Relaxed structures: KHBr2

In KHBr2, a fraction x of the Br atoms was replaced by I. Every composition used one cell of 8 atoms with 4 of these sites, and the atoms and the lattice relaxed.

KHBr2 (P63/mmc), relaxed in r2SCAN:
{"group": "P6_3/mmc", "cell": {"a": 5.11, "c": 12.87}, "sites": [["Br", "4f", "1/3", "2/3", 0.1181], ["H", "2c", "1/3", "2/3", 0.25], ["K", "2a", 0, 0, 0]]}

KHBr2 (P63/mmc), relaxed in r2SCAN+D3(BJ):
{"group": "P6_3/mmc", "cell": {"a": 5.028, "c": 12.9}, "sites": [["Br", "4f", "1/3", "2/3", 0.1187], ["H", "2c", "1/3", "2/3", 0.25], ["K", "2a", 0, 0, 0]]}

K2H2IBr3 (P3m1), relaxed in PBEsol:
{"group": "P3m1", "cell": {"a": 5.195, "c": 12.986}, "sites": [["Br", "1b", "1/3", "2/3", 0.3962], ["Br", "1c", "2/3", "1/3", 0.6125], ["Br", "1c", "2/3", "1/3", 0.8748], ["H", "1b", "1/3", "2/3", 0.2673], ["H", "1c", "2/3", "1/3", 0.7442], ["I", "1b", "1/3", "2/3", 0.1183], ["K", "1a", 0, 0, 0.5038], ["K", "1a", 0, 0, 0.9829]]}

KHIBr (P63mc), relaxed in PBEsol:
{"group": "P6_3mc", "cell": {"a": 5.291, "c": 13.282}, "sites": [["Br", "2b", "1/3", "2/3", 0.3867], ["H", "2b", "1/3", "2/3", 0.2617], ["I", "2b", "1/3", "2/3", 0.1145], ["K", "2a", 0, 0, 0.4871]]}

KHIBr (P63mc), relaxed in r2SCAN+D3(BJ):
{"group": "P6_3mc", "cell": {"a": 5.196, "c": 13.598}, "sites": [["Br", "2b", "1/3", "2/3", 0.383], ["H", "2b", "1/3", "2/3", 0.262], ["I", "2b", "1/3", "2/3", 0.1181], ["K", "2a", 0, 0, 0.487]]}

K2H2I3Br (P3m1), relaxed in PBEsol:
{"group": "P3m1", "cell": {"a": 5.371, "c": 13.624}, "sites": [["Br", "1a", 0, 0, 0.8891], ["H", "1a", 0, 0, 0.767], ["H", "1c", "2/3", "1/3", 0.2448], ["I", "1a", 0, 0, 0.6237], ["I", "1c", "2/3", "1/3", 0.1038], ["I", "1c", "2/3", "1/3", 0.3837], ["K", "1b", "1/3", "2/3", 0.5042], ["K", "1b", "1/3", "2/3", 0.9837]]}

KHI2 (P63/mmc), relaxed in PBEsol:
{"group": "P6_3/mmc", "cell": {"a": 5.465, "c": 13.92}, "sites": [["H", "2c", "1/3", "2/3", 0.25], ["I", "4f", "1/3", "2/3", 0.1129], ["K", "2a", 0, 0, 0]]}

KHI2 (P63/mmc), relaxed in r2SCAN+D3(BJ):
{"group": "P6_3/mmc", "cell": {"a": 5.332, "c": 14.38}, "sites": [["H", "2c", "1/3", "2/3", 0.25], ["I", "4f", "1/3", "2/3", 0.1177], ["K", "2a", 0, 0, 0]]}
